Relaxed structures from a DFT study of Ru on Te's site in TeO2 (P41212)

They can include metastable forms and reference structures, such as a clean host or a free molecule. Learned potentials proposed many of the starting structures, and made any amorphous part.

A periodic cell (O32RuTe15, charge -2), relaxed in r2SCAN:
48
Lattice="-9.6885 0 0 0 -9.6885 0 -4.8443 -4.8443 7.7035" pbc="T T T"
Te -9.531 -4.758 0.009
O -7.999 -1.224 0.406
O -3.106 -1.158 0.449
O -8.007 -6.066 0.505
O -3.108 -6.01 0.532
O -4.162 -8.426 1.402
O -8.972 -3.662 1.438
O -4.124 -3.549 1.393
O -9.014 -8.443 1.576
Te -7.443 -2.248 1.842
Te -7.549 -7.272 1.931
Te -2.553 -7.148 1.937
Te -2.495 -2.217 1.876
O -10.896 -10.288 2.276
O -10.918 -5.536 2.422
O -6.127 -10.292 2.462
O -6.084 -5.519 2.553
O -8.559 -11.447 3.284
O -3.642 -11.371 3.275
O -8.538 -6.598 3.41
O -3.652 -6.598 3.365
Te -9.787 -9.822 3.784
Te -4.955 -9.798 3.85
Te -9.819 -4.978 3.852
Te -4.978 -4.942 3.921
O -11.439 -8.495 4.343
O -11.426 -3.678 4.289
O -6.517 -8.473 4.429
O -6.6 -3.705 4.419
O -5.452 -10.963 5.243
O -10.355 -10.918 5.165
O -10.382 -6.069 5.286
O -5.441 -6.034 5.447
Te -12.107 -12.388 5.77
Te -11.993 -7.394 5.769
Te -7.057 -7.335 5.833
Te -7.101 -12.275 5.859
O -13.272 -4.172 6.115
O -13.267 -9.007 6.305
O -8.389 -8.965 6.311
O -8.501 -4.129 6.268
O -10.905 -12.848 7.199
O -10.851 -7.953 7.171
O -6.061 -12.842 7.282
O -5.999 -7.949 7.259
Ru -14.398 -14.401 7.692
Te -9.6 -14.373 7.694
Te -9.519 -9.521 7.702

A periodic cell (O32RuTe15, atomic moments summing to 1.9 μB), relaxed in r2SCAN:
48
Lattice="-9.6885 0 0 0 -9.6885 0 -4.8443 -4.8443 7.7035" pbc="T T T"
Te -9.544 -4.71 0.005
O -7.96 -6.019 0.536
O -3.099 -6.024 0.513
O -3.127 -1.168 0.473
O -8.141 -1.145 0.482
O -4.162 -8.432 1.413
O -9.008 -3.594 1.43
O -4.133 -3.573 1.409
O -9.017 -8.42 1.538
Te -2.567 -7.139 1.939
Te -2.539 -2.252 1.899
Te -7.477 -2.239 1.887
Te -7.394 -7.124 1.96
O -10.925 -10.311 2.347
O -6.154 -10.333 2.441
O -10.95 -5.53 2.44
O -6.099 -5.522 2.487
O -8.557 -11.441 3.345
O -3.671 -11.41 3.308
O -8.515 -6.594 3.38
O -3.691 -6.612 3.358
Te -9.835 -9.809 3.813
Te -4.996 -9.84 3.85
Te -9.833 -4.989 3.852
Te -4.965 -4.989 3.891
O -11.454 -8.532 4.348
O -11.432 -3.664 4.322
O -6.56 -8.508 4.395
O -6.595 -3.708 4.359
O -10.364 -10.938 5.223
O -5.492 -10.993 5.263
O -10.375 -6.103 5.267
O -5.466 -6.072 5.365
Te -11.966 -12.237 5.745
Te -7.088 -12.316 5.815
Te -11.983 -7.41 5.768
Te -7.095 -7.381 5.807
O -13.259 -4.172 6.16
O -13.275 -9.008 6.292
O -8.416 -8.976 6.294
O -8.436 -4.165 6.276
O -5.986 -12.984 7.215
O -10.86 -12.804 7.168
O -6.011 -7.971 7.231
O -10.867 -7.943 7.192
Te -9.555 -14.39 7.699
Ru -14.226 -14.227 7.7
Te -9.53 -9.53 7.703

A periodic cell (O32RuTe15, atomic moments summing to 3.7 μB), relaxed in r2SCAN:
48
Lattice="-9.6885 0 0 0 -9.6885 0 -4.8443 -4.8443 7.7035" pbc="T T T"
Te -4.696 -9.562 0.003
Ru -9.249 -9.25 0
Te -4.695 -4.696 0.001
O -8.06 -1.082 0.446
O -3.086 -6.011 0.513
O -3.116 -1.153 0.509
O -8.074 -6.106 0.592
O -4.192 -8.398 1.399
O -8.996 -3.555 1.391
O -4.157 -3.579 1.411
O -9.059 -8.507 1.731
Te -2.561 -7.145 1.925
Te -2.548 -2.264 1.923
Te -7.458 -2.21 1.87
Te -7.395 -7.116 2.034
O -6.134 -10.33 2.433
O -10.887 -5.563 2.421
O -6.125 -5.533 2.45
O -11 -10.353 2.455
O -8.551 -11.422 3.321
O -3.709 -11.445 3.325
O -3.667 -6.596 3.342
O -8.472 -6.568 3.482
Te -9.84 -9.815 3.833
Te -4.994 -9.837 3.852
Te -9.817 -4.972 3.85
Te -4.97 -4.994 3.871
O -11.41 -3.625 4.22
O -11.438 -8.507 4.362
O -6.599 -8.548 4.379
O -6.576 -3.704 4.383
O -10.377 -10.966 5.257
O -5.488 -10.975 5.274
O -5.509 -6.151 5.252
O -10.407 -6.039 5.283
Te -11.96 -12.24 5.669
Te -7.053 -12.303 5.835
Te -11.987 -7.403 5.78
Te -7.109 -7.39 5.783
O -13.349 -4.214 5.972
O -13.24 -9.035 6.304
O -8.421 -9.002 6.295
O -8.399 -4.153 6.313
O -10.949 -12.918 7.112
O -5.996 -7.958 7.195
O -10.852 -7.93 7.19
O -5.925 -12.905 7.259
Te -14.406 -9.538 7.699

A periodic cell (O32RuTe15, charge +2, atomic moments summing to 1.8 μB), relaxed in r2SCAN:
48
Lattice="-9.6885 0 0 0 -9.6885 0 -4.8443 -4.8443 7.7035" pbc="T T T"
Te -4.662 -9.552 0.019
Te -9.52 -4.756 0.009
Te -4.69 -4.672 0.016
O -8.541 -1.369 0.33
O -7.885 -6.038 0.535
O -3.125 -6.029 0.514
O -3.154 -1.238 0.492
O -8.924 -8.637 1.19
O -4.121 -8.466 1.457
O -8.978 -3.698 1.492
O -4.187 -3.619 1.482
Te -7.574 -2.244 1.859
Te -7.344 -7.1 1.99
Te -2.586 -7.09 1.975
Te -2.587 -2.288 1.968
O -11.047 -10.311 2.421
O -6.251 -10.327 2.458
O -11.066 -5.438 2.483
O -6.163 -5.599 2.628
O -8.696 -6.735 3.236
O -8.649 -11.422 3.294
O -3.747 -11.462 3.362
O -3.743 -6.601 3.405
Te -9.86 -9.723 3.739
Te -5.04 -9.863 3.846
Te -9.827 -5.02 3.836
Te -4.931 -4.949 3.91
O -11.449 -8.523 4.347
O -6.613 -3.646 4.266
O -11.268 -3.513 4.335
O -6.49 -8.382 4.424
O -5.6 -10.961 5.289
O -10.234 -10.794 5.283
O -10.419 -6.09 5.266
O -5.331 -5.786 5.598
Te -11.718 -12.041 5.735
Te -7.124 -12.341 5.767
Te -11.97 -7.421 5.785
Te -7.116 -7.42 5.909
O -13.065 -4.148 6.184
O -13.248 -9.046 6.3
O -8.395 -8.926 6.313
O -8.355 -4.244 6.291
O -5.907 -13.048 7.122
O -10.707 -12.705 7.168
O -10.846 -7.927 7.205
O -5.982 -8.017 7.285
Ru -14.221 -4.65 7.383

A periodic cell (O32RuTe15, charge +4), relaxed in r2SCAN:
48
Lattice="-9.6885 0 0 0 -9.6885 0 -4.8443 -4.8443 7.7035" pbc="T T T"
Te -9.531 -4.701 0.015
Te -4.652 -4.648 0.003
O -3.092 -6.009 0.478
O -8.563 -1.258 0.489
O -3.149 -1.158 0.451
O -7.92 -5.998 0.553
O -9 -8.473 1.334
O -4.176 -8.419 1.423
O -9.007 -3.64 1.508
O -4.088 -3.574 1.454
Te -2.581 -7.102 1.916
Te -2.566 -2.24 1.892
Te -7.246 -6.96 2.014
Te -7.518 -2.294 1.977
O -10.845 -10.241 2.279
O -6.184 -10.435 2.444
O -11.003 -5.539 2.447
O -6.035 -5.5 2.484
O -8.511 -6.605 3.348
O -8.545 -11.453 3.435
O -3.617 -11.368 3.355
O -3.704 -6.612 3.376
Te -9.855 -9.69 3.79
Te -5.026 -9.87 3.853
Te -9.864 -5.022 3.853
Te -4.852 -5.006 3.915
O -11.458 -8.547 4.335
O -6.612 -3.693 4.256
O -6.514 -8.445 4.36
O -11.424 -3.641 4.35
O -10.319 -10.866 5.239
O -5.597 -11.023 5.266
O -10.393 -6.15 5.264
O -5.383 -5.974 5.455
Te -7.151 -12.35 5.709
Te -11.784 -12.076 5.694
Te -11.953 -7.427 5.793
Te -7.084 -7.407 5.829
O -8.473 -4.172 6.201
O -13.259 -9.032 6.287
O -8.414 -8.926 6.26
O -13.284 -4.148 6.329
O -6.086 -13.377 7.175
O -10.829 -12.762 7.155
O -10.854 -7.932 7.229
O -5.997 -7.997 7.261
Te -9.537 -14.376 7.693
Ru -14.268 -14.272 7.67

A periodic cell (O32RuTe15, charge -4), relaxed in r2SCAN:
48
Lattice="-9.6885 0 0 0 -9.6885 0 -4.8443 -4.8443 7.7035" pbc="T T T"
Ru -9.576 -9.573 0.19
O -8.031 -6.136 0.367
O -3.078 -1.152 0.4
O -3.129 -6.052 0.522
O -8.033 -1.26 0.476
O -4.046 -3.522 1.276
O -4.147 -8.478 1.36
O -8.938 -3.724 1.456
O -8.793 -8.407 1.704
Te -2.499 -2.279 1.8
Te -2.567 -7.197 1.917
Te -7.436 -7.111 1.909
Te -7.378 -2.273 1.877
O -6.111 -5.198 2.101
O -10.783 -10.222 2.167
O -10.963 -5.562 2.444
O -6.089 -10.293 2.479
O -3.583 -11.399 3.204
O -8.504 -11.429 3.296
O -3.739 -6.738 3.293
O -8.455 -6.368 3.344
Te -9.744 -9.812 3.755
Te -9.863 -4.926 3.844
Te -4.923 -9.8 3.888
Te -5.303 -5.185 3.852
O -11.542 -3.799 4.348
O -6.748 -3.703 4.348
O -11.45 -8.475 4.356
O -6.31 -8.509 4.526
O -10.43 -10.978 5
O -5.399 -11.068 5.222
O -10.342 -6.094 5.266
Te -12.182 -12.443 5.803
Te -11.997 -7.343 5.75
Te -6.785 -7.078 5.828
Te -7.09 -12.305 5.862
O -8.493 -9.022 6.203
O -8.511 -4.167 6.242
O -13.354 -8.921 6.291
O -5.475 -5.774 6.315
O -13.262 -4.181 6.301
O -10.856 -12.842 7.176
O -10.923 -7.916 7.191
O -6.093 -12.887 7.321
O -6.124 -8.113 7.349
Te -9.527 -9.544 7.625
Te -9.613 -14.413 7.665
Te -14.432 -9.586 7.701

A periodic cell (O32RuTe15, charge -3, atomic moments summing to 1 μB), relaxed in r2SCAN:
48
Lattice="-9.6885 0 0 0 -9.6885 0 -4.8443 -4.8443 7.7035" pbc="T T T"
Ru -9.561 -9.56 0.186
O -7.962 -6.076 0.36
O -3.075 -1.153 0.404
O -3.127 -6.045 0.507
O -7.987 -1.14 0.531
O -4.079 -3.521 1.27
O -4.156 -8.472 1.362
O -8.925 -3.655 1.42
O -8.929 -8.316 1.604
Te -2.538 -2.302 1.807
Te -2.572 -7.187 1.904
Te -7.436 -7.097 1.886
Te -7.385 -2.26 1.895
O -10.762 -10.239 2.148
O -6.119 -5.292 2.129
O -10.963 -5.551 2.437
O -6.125 -10.286 2.522
O -3.614 -11.407 3.213
O -8.504 -11.454 3.321
O -3.74 -6.739 3.299
O -8.442 -6.386 3.328
Te -9.757 -9.806 3.751
Te -9.866 -4.93 3.842
Te -4.93 -9.807 3.909
Te -5.26 -5.213 3.854
O -11.444 -8.49 4.329
O -11.54 -3.808 4.353
O -6.713 -3.727 4.382
O -6.288 -8.451 4.551
O -10.432 -10.97 5.005
O -5.426 -11.048 5.259
O -10.329 -6.112 5.254
Te -11.985 -7.352 5.724
Te -12.163 -12.422 5.791
Te -7.094 -12.329 5.861
Te -6.771 -7.091 5.866
O -8.51 -8.993 6.174
O -8.508 -4.173 6.235
O -13.376 -8.91 6.261
O -13.291 -4.142 6.289
O -5.318 -5.912 6.39
O -10.855 -12.84 7.159
O -10.943 -7.928 7.183
O -6.124 -12.966 7.329
O -6.172 -8.178 7.361
Te -9.534 -9.535 7.596
Te -9.61 -14.408 7.666
Te -14.406 -9.577 7.699

A periodic cell (O32RuTe15, charge -1, atomic moments summing to 2.8 μB), relaxed in r2SCAN:
48
Lattice="-9.6885 0 0 0 -9.6885 0 -4.8443 -4.8443 7.7035" pbc="T T T"
Te -9.572 -4.68 0.002
O -3.083 -6.026 0.505
O -3.113 -1.163 0.535
O -7.977 -1.011 0.487
O -8.097 -6.048 0.626
O -4.176 -8.411 1.395
O -4.157 -3.601 1.406
O -9.026 -3.504 1.374
O -9.138 -8.446 1.799
Te -2.544 -7.164 1.908
Te -2.541 -2.264 1.949
Te -7.457 -2.187 1.875
Te -7.514 -7.194 2.01
O -6.123 -10.32 2.438
O -10.862 -5.57 2.412
O -6.12 -5.573 2.421
O -11.068 -10.364 2.538
O -3.754 -11.478 3.324
O -8.557 -11.417 3.326
O -3.637 -6.604 3.324
O -8.458 -6.551 3.522
Te -9.808 -4.964 3.848
Te -4.987 -5.017 3.819
Te -9.864 -9.831 3.886
Te -4.984 -9.829 3.853
O -11.385 -3.599 4.178
O -6.622 -8.582 4.377
O -11.443 -8.471 4.379
O -6.571 -3.706 4.375
O -5.519 -6.206 5.182
O -10.412 -10.953 5.295
O -5.483 -10.958 5.271
O -10.42 -6.006 5.292
Te -12.038 -12.359 5.694
Te -7.033 -12.301 5.832
Te -12.005 -7.383 5.798
Te -7.103 -7.381 5.759
O -13.281 -4.293 5.898
O -13.247 -9.021 6.309
O -8.436 -9.003 6.297
O -8.346 -4.186 6.33
O -10.89 -12.944 7.076
O -5.85 -12.823 7.213
O -6.001 -7.955 7.169
O -10.861 -7.925 7.196
Te -9.525 -14.422 7.7
Ru -14.006 -14.009 7.702
Te -9.551 -9.552 7.7

A periodic cell (O32RuTe15, charge +1, atomic moments summing to 2.7 μB), relaxed in r2SCAN:
48
Lattice="-9.6885 0 0 0 -9.6885 0 -4.8443 -4.8443 7.7035" pbc="T T T"
Te -9.521 -4.749 0.006
O -8.226 -1.318 0.326
O -7.9 -6.046 0.548
O -3.128 -6.039 0.517
O -3.147 -1.251 0.473
O -8.965 -8.631 1.246
O -4.124 -8.473 1.44
O -8.981 -3.678 1.466
O -4.185 -3.628 1.462
Te -7.516 -2.249 1.849
Te -7.368 -7.115 2.003
Te -2.591 -7.106 1.978
Te -2.592 -2.296 1.953
O -11.038 -10.325 2.395
O -6.244 -10.276 2.449
O -11.063 -5.446 2.478
O -6.189 -5.609 2.667
O -3.761 -11.452 3.331
O -8.64 -11.435 3.267
O -8.71 -6.723 3.252
O -3.751 -6.619 3.396
Te -9.855 -9.774 3.745
Te -5.029 -9.832 3.827
Te -9.839 -5.002 3.835
Te -4.961 -4.949 3.955
O -11.438 -8.529 4.34
O -6.583 -3.652 4.308
O -11.321 -3.543 4.332
O -6.482 -8.353 4.418
O -5.573 -10.922 5.272
O -10.278 -10.843 5.262
O -10.407 -6.068 5.273
O -5.374 -5.828 5.623
Te -7.103 -12.304 5.789
Te -11.806 -12.105 5.751
Te -11.97 -7.424 5.775
Te -7.112 -7.396 5.905
O -13.134 -4.143 6.165
O -13.232 -9.045 6.312
O -8.366 -8.952 6.318
O -8.367 -4.216 6.292
O -5.923 -12.967 7.122
O -10.749 -12.736 7.171
O -10.818 -7.939 7.177
O -5.971 -7.986 7.277
Ru -14.261 -14.36 7.462
Te -9.524 -14.393 7.699
Te -9.533 -9.529 7.701

A periodic cell (O32RuTe15, charge +3, atomic moments summing to 0.9 μB), relaxed in r2SCAN:
48
Lattice="-9.6885 0 0 0 -9.6885 0 -4.8443 -4.8443 7.7035" pbc="T T T"
Te -4.642 -9.552 0.009
Te -4.691 -4.689 0.038
O -8.576 -1.386 0.265
O -7.913 -6.07 0.548
O -3.119 -6.036 0.496
O -3.178 -1.276 0.488
O -8.951 -8.719 1.143
O -4.107 -8.468 1.452
O -8.958 -3.7 1.48
O -4.2 -3.673 1.546
Te -7.579 -2.227 1.828
Te -7.361 -7.084 2.021
Te -2.588 -7.082 1.97
Te -2.588 -2.287 1.983
O -11.049 -10.308 2.415
O -6.253 -10.324 2.446
O -11.086 -5.418 2.481
O -6.17 -5.621 2.631
O -8.65 -11.417 3.27
O -8.716 -6.729 3.254
O -3.747 -11.457 3.378
O -3.759 -6.577 3.396
Te -9.85 -9.713 3.72
Te -5.045 -9.852 3.835
Te -9.854 -5.002 3.839
Te -4.923 -4.938 3.891
O -6.584 -3.631 4.223
O -11.427 -8.526 4.347
O -11.265 -3.471 4.32
O -6.502 -8.361 4.412
O -5.622 -10.937 5.286
O -10.185 -10.781 5.285
O -10.441 -6.064 5.275
O -5.31 -5.719 5.636
Te -7.117 -12.338 5.732
Te -11.672 -11.985 5.724
Te -11.951 -7.439 5.794
Te -7.144 -7.445 5.923
O -13.014 -4.136 6.185
O -13.22 -9.076 6.299
O -8.388 -8.941 6.335
O -8.321 -4.251 6.285
O -5.872 -13.042 7.079
O -10.706 -12.71 7.153
O -10.815 -7.928 7.211
O -5.962 -8.02 7.27
Ru -14.195 -4.647 7.307
Te -14.365 -9.592 7.7

A periodic cell (O32RuTe15, charge +4), relaxed in r2SCAN:
48
Lattice="-9.6885 0 0 0 -9.6885 0 -4.8443 -4.8443 7.7035" pbc="T T T"
Te -4.941 -4.734 0.134
Te -9.539 -4.599 0.068
Ru -9.671 -9.384 0.343
O -3.2 -1.109 0.347
O -3.246 -5.791 0.487
O -7.903 -5.871 0.592
O -7.947 -0.828 0.852
O -0.759 -1.004 1.125
O -4.137 -8.319 1.327
O -4.284 -3.477 1.396
O -9.037 -3.36 1.397
O -9.295 -8.22 1.577
Te -2.659 -2.332 1.673
Te -2.595 -7.004 1.791
Te -7.327 -2.198 1.94
Te -7.296 -6.984 1.967
O -5.879 -10.43 2.341
O -5.896 -5.559 2.39
O -10.94 -5.505 2.398
O -3.307 -11.152 3.217
O -3.568 -6.627 3.351
O -8.372 -6.473 3.417
O -8.102 -11.533 3.809
Te -4.906 -9.862 3.837
Te -4.878 -5.072 3.947
Te -9.895 -4.982 3.894
Te -9.672 -9.633 4.392
O -6.715 -8.724 4.374
O -6.582 -4.013 4.441
O -11.597 -3.874 4.514
O -11.343 -8.664 4.564
O -5.42 -11.242 5.045
O -5.398 -6.395 5.192
O -10.334 -6.249 5.22
O -10.365 -11.141 5.274
Te -7.181 -12.261 5.465
Te -7.054 -7.368 5.647
Te -11.973 -12.205 5.735
Te -12.008 -7.358 5.831
O -8.857 -9.119 6.064
O -8.666 -3.997 6.11
O -13.342 -8.925 6.282
O -13.602 -4.439 6.573
O -6.258 -8.119 7.185
O -11.071 -12.775 7.274
O -10.991 -7.855 7.344
O -6.268 -13.421 7.436
Te -9.599 -14.294 7.642

A periodic cell (O32RuTe15, charge +4), relaxed in HSE06:
48
Lattice="-9.6885 0 0 0 -9.6885 0 -4.8443 -4.8443 7.7035" pbc="T T T"
Te -4.64 -4.628 0.002
Te -9.451 -4.646 0.105
O -9.242 -1.328 0.272
O -3.058 -5.97 0.439
O -3.143 -1.129 0.468
O -7.871 -6.001 0.551
O -8.896 -8.574 1.357
O -4.113 -8.376 1.35
O -4.099 -3.565 1.453
O -8.86 -3.58 1.577
Te -2.545 -7.103 1.815
Te -2.589 -2.207 1.901
Te -7.194 -6.935 2.01
Te -7.121 -2.659 2.338
O -6.135 -10.564 2.473
O -10.946 -10.254 2.467
O -11.023 -5.53 2.465
O -6.018 -5.418 2.462
O -3.689 -6.669 3.286
O -8.49 -6.58 3.299
O -3.669 -11.403 3.364
O -8.35 -11.517 3.61
Te -5.017 -9.875 3.849
Te -9.974 -9.571 3.862
Te -4.723 -5.13 3.852
Te -9.873 -5.034 3.853
O -6.689 -3.5 4.096
O -6.554 -8.506 4.323
O -11.512 -8.534 4.432
O -11.392 -3.633 4.4
O -5.718 -10.986 5.229
O -10.39 -6.175 5.24
O -10.259 -10.86 5.26
O -5.416 -6.058 5.271
Te -7.503 -11.958 5.377
Te -11.76 -12.051 5.71
Te -7.066 -7.456 5.797
Te -11.957 -7.393 5.894
O -8.431 -4.013 6.113
O -8.436 -8.947 6.229
O -13.21 -8.977 6.363
O -13.277 -4.173 6.384
O -10.82 -12.721 7.168
O -6.007 -8.078 7.212
O -10.815 -7.892 7.27
O -6.13 -13.709 7.364
Te -9.459 -14.304 7.602
Ru -14.276 -14.241 7.69

A periodic cell (O32RuTe15, charge +3, net moment 1 μB), relaxed in HSE06:
48
Lattice="-9.6885 0 0 0 -9.6885 0 -4.8443 -4.8443 7.7035" pbc="T T T"
Te -4.674 -9.524 0.03
Te -4.652 -4.634 0.01
O -8.657 -1.409 0.316
O -3.134 -1.221 0.449
O -7.864 -6.041 0.521
O -3.147 -6.029 0.524
O -8.941 -8.683 1.151
O -4.113 -8.501 1.488
O -8.973 -3.759 1.484
O -4.124 -3.577 1.454
Te -7.709 -2.268 1.812
Te -2.59 -2.212 1.941
Te -2.594 -7.066 1.982
Te -7.302 -7.038 2.006
O -11.07 -10.272 2.403
O -6.274 -10.316 2.437
O -11.058 -5.461 2.487
O -6.137 -5.568 2.597
O -8.646 -6.703 3.245
O -8.714 -11.432 3.262
O -3.754 -11.323 3.342
O -3.75 -6.581 3.406
Te -9.88 -9.717 3.718
Te -5.131 -9.916 3.828
Te -9.845 -5.027 3.84
Te -4.917 -4.962 3.923
O -11.419 -8.504 4.332
O -6.595 -3.666 4.279
O -11.258 -3.495 4.344
O -6.334 -8.336 4.404
O -5.637 -10.925 5.296
O -10.24 -10.766 5.277
O -10.442 -6.076 5.268
O -5.328 -5.79 5.588
Te -11.656 -12.034 5.746
Te -7.143 -12.44 5.788
Te -11.942 -7.427 5.775
Te -7.058 -7.454 5.931
O -13.045 -4.185 6.235
O -13.238 -9.062 6.28
O -8.378 -8.896 6.281
O -8.366 -4.264 6.282
O -5.916 -13.083 7.136
O -10.641 -12.688 7.172
O -10.838 -7.931 7.199
O -5.977 -8.07 7.3
Ru -14.217 -4.653 7.364
Te -14.317 -9.657 7.675

A periodic cell (O32RuTe15, charge +2, net moment 2 μB), relaxed in HSE06:
48
Lattice="-9.6885 0 0 0 -9.6885 0 -4.8443 -4.8443 7.7035" pbc="T T T"
Te -4.651 -9.538 0.015
Te -9.499 -4.751 0.006
Te -4.679 -4.661 0.018
O -8.58 -1.355 0.347
O -7.878 -6.036 0.548
O -3.138 -6.019 0.523
O -3.172 -1.232 0.496
O -8.939 -8.646 1.136
O -4.109 -8.459 1.443
O -8.973 -3.705 1.494
O -4.176 -3.613 1.47
Te -7.615 -2.225 1.853
Te -7.33 -7.063 2.007
Te -2.602 -7.075 1.976
Te -2.611 -2.272 1.964
O -11.056 -10.311 2.422
O -6.263 -10.333 2.459
O -11.066 -5.45 2.49
O -6.156 -5.603 2.641
O -8.687 -6.717 3.234
O -8.664 -11.409 3.284
O -3.758 -11.452 3.351
O -3.751 -6.587 3.397
Te -9.881 -9.721 3.726
Te -5.063 -9.883 3.839
Te -9.841 -5.03 3.837
Te -4.926 -4.96 3.924
O -6.598 -3.657 4.276
O -11.258 -3.512 4.349
O -11.436 -8.52 4.35
O -6.495 -8.382 4.43
O -5.608 -10.968 5.282
O -10.241 -10.782 5.272
O -10.43 -6.087 5.262
O -5.313 -5.787 5.594
Te -11.682 -12.031 5.734
Te -7.104 -12.374 5.773
Te -11.952 -7.435 5.787
Te -7.111 -7.45 5.918
O -13.065 -4.169 6.218
O -13.232 -9.035 6.318
O -8.393 -8.923 6.316
O -8.359 -4.241 6.286
O -5.91 -13.1 7.124
O -10.692 -12.695 7.161
O -10.835 -7.937 7.2
O -5.977 -8.04 7.28
Ru -14.204 -4.649 7.367

A periodic cell (O32RuTe15, charge +1, net moment 3 μB), relaxed in HSE06:
48
Lattice="-9.6885 0 0 0 -9.6885 0 -4.8443 -4.8443 7.7035" pbc="T T T"
Te -9.501 -4.739 0.008
O -8.243 -1.305 0.326
O -3.142 -6.03 0.522
O -3.161 -1.242 0.479
O -7.898 -6.039 0.561
O -8.976 -8.637 1.221
O -4.115 -8.467 1.429
O -8.972 -3.674 1.462
O -4.181 -3.621 1.452
Te -7.542 -2.225 1.837
Te -2.612 -2.281 1.948
Te -7.365 -7.085 2.014
Te -2.61 -7.089 1.976
O -11.042 -10.337 2.396
O -6.24 -10.289 2.446
O -11.058 -5.461 2.481
O -6.177 -5.621 2.677
O -8.641 -11.417 3.257
O -3.766 -11.443 3.323
O -8.695 -6.706 3.258
O -3.753 -6.607 3.392
Te -9.869 -9.784 3.734
Te -5.044 -9.852 3.824
Te -9.852 -5.012 3.836
Te -4.963 -4.964 3.974
O -11.426 -8.531 4.346
O -6.57 -3.663 4.315
O -11.315 -3.549 4.342
O -6.486 -8.362 4.424
O -5.586 -10.927 5.265
O -10.286 -10.844 5.25
O -10.419 -6.071 5.266
O -5.373 -5.838 5.616
Te -7.083 -12.331 5.793
Te -11.78 -12.11 5.751
Te -11.958 -7.437 5.775
Te -7.104 -7.424 5.911
O -13.143 -4.135 6.193
O -13.226 -9.037 6.32
O -8.369 -8.947 6.318
O -8.374 -4.208 6.285
O -5.928 -12.99 7.127
O -10.74 -12.733 7.168
O -10.817 -7.952 7.172
O -5.969 -8.006 7.275
Ru -14.242 -14.339 7.461
Te -9.511 -14.376 7.696
Te -9.522 -9.515 7.702

A periodic cell (O32RuTe15, net moment 2 μB), relaxed in HSE06:
48
Lattice="-9.6885 0 0 0 -9.6885 0 -4.8443 -4.8443 7.7035" pbc="T T T"
Te -9.533 -4.694 0.004
Te -4.668 -4.668 -0.001
O -7.975 -6.018 0.537
O -3.11 -6.023 0.512
O -3.135 -1.168 0.478
O -8.146 -1.131 0.484
O -4.151 -8.43 1.407
O -8.999 -3.588 1.423
O -4.129 -3.575 1.411
O -9.005 -8.42 1.518
Te -2.583 -7.122 1.934
Te -7.5 -2.214 1.887
Te -2.561 -2.243 1.9
Te -7.417 -7.109 1.957
O -10.933 -10.328 2.358
O -6.152 -10.343 2.445
O -10.948 -5.543 2.443
O -6.097 -5.541 2.493
O -8.56 -11.424 3.341
O -3.675 -11.401 3.307
O -8.516 -6.581 3.375
O -3.69 -6.601 3.351
Te -9.85 -9.818 3.809
Te -5.012 -9.855 3.853
Te -9.844 -4.999 3.852
Te -4.976 -5.004 3.897
O -11.42 -3.665 4.327
O -11.445 -8.531 4.353
O -6.554 -8.512 4.397
O -6.58 -3.713 4.358
O -10.382 -10.937 5.216
O -5.503 -10.992 5.261
O -10.389 -6.099 5.263
O -5.482 -6.081 5.354
Te -11.952 -12.259 5.748
Te -7.054 -12.348 5.816
Te -11.966 -7.426 5.771
Te -7.086 -7.402 5.806
O -13.258 -4.162 6.18
O -13.273 -8.995 6.299
O -8.417 -8.972 6.293
O -8.43 -4.155 6.28
O -5.972 -12.988 7.219
O -10.859 -12.818 7.167
O -10.865 -7.953 7.192
O -6.011 -7.979 7.227
Te -9.535 -14.375 7.699
Ru -14.204 -14.205 7.699

A periodic cell (O32RuTe15, charge -1, net moment 3 μB), relaxed in HSE06:
48
Lattice="-9.6885 0 0 0 -9.6885 0 -4.8443 -4.8443 7.7035" pbc="T T T"
Te -9.56 -4.672 0.004
O -3.095 -6.026 0.506
O -3.117 -1.156 0.536
O -7.999 -1.015 0.488
O -8.109 -6.057 0.627
O -4.167 -8.409 1.389
O -4.144 -3.596 1.402
O -9.012 -3.511 1.371
O -9.115 -8.439 1.776
Te -2.559 -7.148 1.908
Te -7.48 -2.17 1.874
Te -2.554 -2.247 1.947
Te -7.533 -7.186 2.013
O -6.125 -10.334 2.441
O -10.86 -5.587 2.416
O -6.116 -5.58 2.429
O -11.057 -10.371 2.531
O -3.747 -11.46 3.319
O -8.562 -11.403 3.319
O -3.638 -6.593 3.321
O -8.456 -6.54 3.519
Te -4.997 -5.026 3.823
Te -9.872 -9.838 3.882
Te -5 -9.846 3.851
Te -9.827 -4.982 3.852
O -11.376 -3.598 4.183
O -6.605 -8.578 4.382
O -11.434 -8.473 4.382
O -6.558 -3.71 4.381
O -5.527 -6.198 5.186
O -5.494 -10.962 5.265
O -10.42 -10.949 5.283
O -10.435 -6.006 5.292
Te -12.028 -12.379 5.695
Te -7.015 -12.324 5.832
Te -11.991 -7.4 5.797
Te -7.087 -7.394 5.759
O -13.276 -4.27 5.921
O -13.248 -9.013 6.317
O -8.432 -8.99 6.301
O -8.351 -4.171 6.333
O -10.897 -12.954 7.078
O -5.856 -12.845 7.212
O -5.994 -7.96 7.168
O -10.863 -7.937 7.195
Te -9.514 -14.405 7.698
Ru -14.012 -14.014 7.702
Te -9.531 -9.533 7.7
